Hg2Zn3S2Se3 (Imm2)

Hg2Zn3S2Se3 was modelled from Cd2Zn3S2Se3 (Imm2; itself made from ZnSe by substitution) by replacing Cd by Hg.

PBEsol: plane-wave DFT (our DFT code), gave the structure
HSE06: hybrid DFT (our DFT code), relaxed for itself
PET-OMat-S: machine-learned potential, relaxed for itself

Computing times, on virtual CPUs of a shared AMD EPYC server
Method | k-points | One run
PBEsol (our DFT code) | 6×6×6 | 75 s on 1 CPU
r2SCAN (our DFT code) | 6×6×6 | 79 s on 1 CPU
TASK (VASP) | 6×6×6 | not given
B3LYP (our DFT code) | 4×4×4 | 2.1 min on 2 CPUs
HSE06 (our DFT code) | 4×4×4 | 1.8 min on 2 CPUs
PET-OMat-S | n/a | under 1 s on 1 CPU
One run is the wall time to compute the 10-atom cell from scratch, at fixed geometry with those k-points, plus any analysis of its bands, orbitals and charges, which differs between methods. Semilocal runs correct the energies, forces and stresses of B3LYP (our DFT code) and HSE06 (our DFT code) for a coarse k-mesh, and a single run's time leaves them out.

Spin-orbit coupling is left out of the properties listed below, though the crystal holds Hg. The formation energy's elemental references include the S8 molecule. The HSE06 k-mesh is coarse, which can put its gap about 0.1 eV off.

The crystal is orthorhombic (Imm2). Its primitive cell in JSON:
{"lattice_angstrom": [[0.0, -4.0302, 0.0], [-4.009, 0.0, 0.0], [2.0045, -2.0151, -14.4864]], "species": ["S", "S", "Zn", "Zn", "Zn", "Se", "Se", "Se", "Hg", "Hg"], "fractional": [[0.3508, 0.1492, 0.2984], [0.766, 0.734, 0.468], [0.9897, 0.0103, 0.0205], [0.3936, 0.6063, 0.2127], [0.8082, 0.1918, 0.3836], [0.9416, 0.5584, 0.1169], [0.1541, 0.3459, 0.6917], [0.5372, 0.9628, 0.9257], [0.2127, 0.7873, 0.5745], [0.596, 0.404, 0.808]]}

Band gap (eV): PBEsol gives 0.10, HSE06 gives 1.02
Formation energy (eV/atom): PBEsol gives −0.504, HSE06 gives −0.651, PET-OMat-S gives −0.502
Volume per atom (Å³): PBEsol gives 23.41, HSE06 gives 24.13, PET-OMat-S gives 24.80
Bulk modulus (GPa): PBEsol gives 63, PET-OMat-S gives 53

The PBEsol gap is so narrow that the bands may be crossed or inverted.

At 0 K, PBEsol finds no imaginary vibration at the zone centre, though r2SCAN in our DFT code finds a vibration that is very soft or unstable.